Relaxed structures: CaPd2

In CaPd2 at 1.5 GPa, every Pd atom was replaced by Li, Ni or Pt. Each began in the structure of CaPd2, and the atoms and the lattice relaxed at 1.5 GPa within its symmetry.

CaPd2 (Fd-3m), at 1.5 GPa, relaxed in AM05 (SIESTA):
{"group": "Fd-3m", "origin": 2, "cell": {"a": 7.569}, "sites": [["Ca", "8b", 0.125, 0.125, 0.625], ["Pd", "16c", 0, 0, 0]]}

CaLi2 (Fd-3m), at 1.5 GPa, relaxed in PBE (VASP):
{"group": "Fd-3m", "origin": 2, "cell": {"a": 8.494}, "sites": [["Ca", "8b", 0.125, 0.125, 0.625], ["Li", "16c", 0, 0, 0]]}

CaLi2 (Fd-3m), at 1.5 GPa, relaxed in AM05 (SIESTA):
{"group": "Fd-3m", "origin": 2, "cell": {"a": 8.463}, "sites": [["Ca", "8b", 0.125, 0.125, 0.625], ["Li", "16c", 0, 0, 0]]}

CaNi2 (Fd-3m), at 1.5 GPa, relaxed in AM05 (SIESTA):
{"group": "Fd-3m", "origin": 2, "cell": {"a": 7.004}, "sites": [["Ca", "8b", 0.125, 0.125, 0.625], ["Ni", "16c", 0, 0, 0]]}

CaPt2 (Fd-3m), at 1.5 GPa, relaxed in AM05 (SIESTA):
{"group": "Fd-3m", "origin": 2, "cell": {"a": 7.573}, "sites": [["Ca", "8b", 0.125, 0.125, 0.625], ["Pt", "16c", 0, 0, 0]]}
